Computed properties of AgCuN (Cmce)

This crystal was built from AgZnN (P63mc; itself made from LiZnSb by substitution) by replacing Zn by Cu, then relaxing it anew from a structure of space group Cmce.

Method
We optimised the atoms and lattice with plane-wave PBEsol, keeping the symmetry. For comparison we relaxed it with the machine-learned potential PET-OMAD-S.

Computing times, on virtual CPUs of a shared Intel Xeon (Granite Rapids) server
Method | k-points | One run
PBEsol | 7×7×6 | 3.5 min on 1 CPU
PET-OMAD-S | n/a | under 1 s on 1 CPU
One run is the wall time to compute the 12-atom cell from scratch, at fixed geometry with those k-points, plus any analysis of its bands, orbitals and charges, which differs between methods.

The cell's proportions changed by 27% as it relaxed. The density of states is a broadened average over interpolated bands, and can be 20% or more from the value at the Fermi level itself.

Structure
Orthorhombic, Cmce (No. 64), with a = 8.521 Å, b = 7.197 Å, c = 5.164 Å
N 8f (0, 0.143, 0.291)
Cu 8f (0, 0.386, 0.180)
Ag 8e (1/4, 0.131, 1/4)

Properties
Property | PBEsol | PET-OMAD-S
Formation energy (eV/atom) | 0.631 | 0.617
Volume per atom (Å³) | 13.20 | 12.36
Bulk modulus (GPa) | n/a | 112
Density of states within 0.4 eV of E_F (states/eV per atom) | 0.36 | n/a

It has no band gap in PBEsol, and the states at the Fermi level are mainly N p and Cu d.

Stability
At 0 K, PET-OMAD-S finds no imaginary vibration in a supercell of 24 atoms. In PBEsol another structure, of space group P-6m2, lies 59 meV/atom lower.